Relaxed structures: In2TeS

Films of In2TeS with (100) faces were cut to different thicknesses. Each has the bulk's composition, and bare surfaces. Indices refer to the conventional cell of the ordered crystal (Pmn21). The in-plane lattice was held at the bulk's, and all atoms relaxed.

In2TeS (Pmn21), relaxed in rev-vdW-DF2 (CP2K):
{"group": "Pmn2_1", "cell": {"a": 4.257, "b": 11.355, "c": 4.746}, "sites": [["In", "2a", 0, 0.6444, 0.0803], ["In", "2a", 0, 0.8813, 0.8742], ["S", "2a", 0, 0.0931, 0.0481], ["Te", "2a", 0, 0.39, 0.9973]]}

The (100) surface of In2TeS (Pmn21), 4.2 Å film, relaxed in rev-vdW-DF2 (CP2K):
8
Lattice="4.7455 0 0 0 11.3553 0 0 0 15.0949" pbc="T T F"
Te 2.373 6.013 5.729
S 2.373 10.849 6.216
In 0 7.157 7.087
In 0 10.004 7.177
In 2.373 1.351 7.918
In 2.373 4.198 8.008
S 0 0.506 8.879
Te 0 5.342 9.366

The (100) surface of In2TeS (Pmn21), 6.3 Å film, relaxed in rev-vdW-DF2 (CP2K):
12
Lattice="4.7455 0 0 0 11.3553 0 0 0 17.1899" pbc="T T F"
Te 2.527 6.856 6.118
S 1.901 10.316 6.436
In 2.611 4.15 6.676
In 2.572 1.248 6.79
S 4.493 1.046 8.595
Te 0.172 4.55 8.595
In 3.99 7.391 8.595
In 0.595 9.91 8.595
In 2.572 1.248 10.4
In 2.611 4.15 10.514
S 1.901 10.316 10.754
Te 2.527 6.856 11.072
